Relaxed structures: Fe3Ni2

The amount of Pt in Fe3Ni2 was varied, by putting it in place of one Ni atom (site 2 of 2) in cells of 20 and 10 atoms. In each cell the atoms and the lattice relaxed.

Pt substituting for Ni (site 2 of 2) in Fe3Ni2 (P4/mmm), 12.5% Pt, spin-polarized, relaxed in PBE (VASP):
20
Lattice="2.5269 -2.5269 0 2.5269 2.5269 0 -2.5269 0 18.3407" pbc="T T T"
Fe 0 0 1.89
Fe 2.527 0 1.89
Ni 1.263 -1.263 3.663
Ni 1.263 1.263 3.656
Fe 0 0 5.439
Fe 2.527 0 5.439
Ni 1.263 -1.263 7.363
Pt 1.263 1.263 7.363
Fe 0 0 9.286
Fe 2.527 0 9.286
Ni 1.263 -1.263 11.061
Ni 1.263 1.263 11.065
Fe 0 0 12.843
Fe 2.527 0 12.843
Ni 1.263 -1.263 14.624
Ni 1.263 1.263 14.625
Fe 0 0 16.393
Fe 2.527 0 16.393
Fe 1.263 -1.263 18.31
Fe 1.263 1.263 18.312

Pt substituting for Ni (site 2 of 2) in Fe3Ni2 (P4/mmm), 25% Pt, spin-polarized, relaxed in PBE (VASP):
10
Lattice="-2.58 0 0 0 -2.58 0 0 0 18.1171" pbc="T T T"
Fe 0 0 1.814
Ni -1.29 -1.29 3.534
Fe 0 0 5.287
Pt -1.29 -1.29 7.268
Fe 0 0 9.251
Ni -1.29 -1.29 10.994
Fe 0 0 12.735
Ni -1.29 -1.29 14.489
Fe 0 0 16.206
Fe -1.29 -1.29 18.066

Pt substituting for Ni (site 2 of 2) in Fe3Ni2 (P4/mmm), 25% Pt, spin-polarized, relaxed in r2SCAN (VASP) (doubtful: it relaxed to a cell whose proportions differ from the given one's by over 8%):
10
Lattice="-2.6485 0 0 0 -2.6485 0 0 0 17.1001" pbc="T T T"
Fe 0 0 1.612
Ni -1.324 -1.324 3.201
Fe 0 0 4.914
Pt -1.324 -1.324 6.835
Fe 0 0 8.746
Ni -1.324 -1.324 10.418
Fe 0 0 12.092
Ni -1.324 -1.324 13.794
Fe 0 0 15.388
Fe -1.324 -1.324 17.049
